Relaxed structures: Sc3InN4

In Sc3InN4, one N atom in 16 (site 3 of 5) was replaced by C or O. All runs used one cell of 32 atoms, in which the atoms and the lattice relaxed.

Sc3InN4 (Pmmm), relaxed in r2SCAN (VASP):
{"group": "Pmmm", "cell": {"a": 3.219, "b": 4.56, "c": 12.848}, "sites": [["In", "2t", 0.5, 0.5, 0.3723], ["N", "1e", 0, 0.5, 0], ["N", "1g", 0, 0.5, 0.5], ["N", "2r", 0, 0.5, 0.2426], ["N", "2s", 0.5, 0, 0.1246], ["N", "2s", 0.5, 0, 0.3744], ["Sc", "1a", 0, 0, 0], ["Sc", "1c", 0, 0, 0.5], ["Sc", "2q", 0, 0, 0.2481], ["Sc", "2t", 0.5, 0.5, 0.1235]]}

Sc3InN4 (Pmmm), relaxed in PBEsol (VASP):
{"group": "Pmmm", "cell": {"a": 3.198, "b": 4.531, "c": 12.76}, "sites": [["In", "2r", 0, 0.5, 0.3717], ["N", "1f", 0.5, 0.5, 0], ["N", "1h", 0.5, 0.5, 0.5], ["N", "2q", 0, 0, 0.1245], ["N", "2q", 0, 0, 0.3742], ["N", "2t", 0.5, 0.5, 0.2414], ["Sc", "1b", 0.5, 0, 0], ["Sc", "1d", 0.5, 0, 0.5], ["Sc", "2r", 0, 0.5, 0.1232], ["Sc", "2s", 0.5, 0, 0.2478]]}

C substituting for N (site 3 of 5) in Sc3InN4 (Pmmm), 1 in 16, spin-polarized, relaxed in r2SCAN (VASP):
{"group": "Fmmm", "cell": {"a": 6.434, "b": 9.168, "c": 25.763}, "sites": [["C", "4b", 0, 0, 0.5], ["In", "16n", 0.248, 0, 0.4354], ["N", "4a", 0, 0, 0], ["N", "8i", 0, 0, 0.1284], ["N", "8i", 0, 0, 0.2499], ["N", "8i", 0, 0, 0.3698], ["N", "16j", 0.25, 0.25, 0.0633], ["N", "16j", 0.25, 0.25, 0.1879], ["Sc", "8c", 0, 0.25, 0.25], ["Sc", "8h", 0, 0.2462, 0], ["Sc", "16m", 0, 0.2498, 0.3737], ["Sc", "16n", 0.2496, 0, 0.3115]]}

C substituting for N (site 3 of 5) in Sc3InN4 (Pmmm), 1 in 16, spin-polarized, relaxed in PBEsol (VASP):
{"group": "Fmmm", "cell": {"a": 6.391, "b": 9.109, "c": 25.58}, "sites": [["C", "4b", 0, 0, 0.5], ["In", "16n", 0.2478, 0, 0.4354], ["N", "4a", 0, 0, 0], ["N", "8i", 0, 0, 0.1289], ["N", "8i", 0, 0, 0.2499], ["N", "8i", 0, 0, 0.3692], ["N", "16j", 0.25, 0.25, 0.0633], ["N", "16j", 0.25, 0.25, 0.1879], ["Sc", "8c", 0, 0.25, 0.25], ["Sc", "8h", 0, 0.2463, 0], ["Sc", "16m", 0, 0.2498, 0.3737], ["Sc", "16n", 0.2497, 0, 0.3114]]}

O substituting for N (site 3 of 5) in Sc3InN4 (Pmmm), 1 in 16, relaxed in r2SCAN (VASP):
{"group": "Fmmm", "cell": {"a": 6.44, "b": 9.084, "c": 25.749}, "sites": [["In", "16n", 0.2466, 0, 0.0662], ["N", "4a", 0, 0, 0], ["N", "8i", 0, 0, 0.1285], ["N", "8i", 0, 0, 0.2501], ["N", "8i", 0, 0, 0.3731], ["N", "16j", 0.25, 0.25, 0.0613], ["N", "16j", 0.25, 0.25, 0.1871], ["O", "4b", 0, 0, 0.5], ["Sc", "8c", 0, 0.25, 0.25], ["Sc", "8h", 0, 0.2431, 0], ["Sc", "16m", 0, 0.2497, 0.3729], ["Sc", "16n", 0.2496, 0, 0.1893]]}

O substituting for N (site 3 of 5) in Sc3InN4 (Pmmm), 1 in 16, relaxed in PBEsol (VASP):
{"group": "Fmmm", "cell": {"a": 6.396, "b": 9.026, "c": 25.573}, "sites": [["In", "16n", 0.2466, 0, 0.0665], ["N", "4a", 0, 0, 0], ["N", "8i", 0, 0, 0.1291], ["N", "8i", 0, 0, 0.2501], ["N", "8i", 0, 0, 0.3724], ["N", "16j", 0.25, 0.25, 0.0614], ["N", "16j", 0.25, 0.25, 0.1872], ["O", "4b", 0, 0, 0.5], ["Sc", "8c", 0, 0.25, 0.25], ["Sc", "8h", 0, 0.2429, 0], ["Sc", "16m", 0, 0.2498, 0.3727], ["Sc", "16n", 0.2497, 0, 0.1894]]}
